Relaxed structures: Cs4RbF5

In Cs4RbF5, every Rb atom was replaced by K, Ag or Tl. Each began in the structure of Cs4RbF5, and the atoms and the lattice relaxed within its symmetry.

Cs4RbF5 (C2/m), relaxed in PBEsol (SIESTA):
{"group": "C2/m", "cell": {"a": 13.634, "b": 4.104, "c": 10.074, "beta": 119.56}, "sites": [["Cs", "4i", 0.101, 0, 0.3984], ["Cs", "4i", 0.1995, 0.5, 0.8035], ["F", "2d", 0, 0.5, 0.5], ["F", "4i", 0.0939, 0, 0.9048], ["F", "4i", 0.1964, 0.5, 0.2906], ["Rb", "2b", 0, 0.5, 0]]}

Cs4KF5 (C2/m), relaxed in PBEsol (SIESTA):
{"group": "C2/m", "cell": {"a": 13.533, "b": 4.054, "c": 10.012, "beta": 119.7}, "sites": [["Cs", "4i", 0.1017, 0, 0.3964], ["Cs", "4i", 0.1992, 0.5, 0.8066], ["F", "2d", 0, 0.5, 0.5], ["F", "4i", 0.0887, 0, 0.9086], ["F", "4i", 0.1922, 0.5, 0.2809], ["K", "2b", 0, 0.5, 0]]}

Cs4TlF5 (C2/m), relaxed in PBEsol (SIESTA):
{"group": "C2/m", "cell": {"a": 13.578, "b": 4.093, "c": 10.042, "beta": 119.52}, "sites": [["Cs", "4i", 0.1001, 0, 0.3957], ["Cs", "4i", 0.2003, 0.5, 0.8044], ["F", "2d", 0, 0.5, 0.5], ["F", "4i", 0.0929, 0, 0.9062], ["F", "4i", 0.1955, 0.5, 0.2884], ["Tl", "2b", 0, 0.5, 0]]}
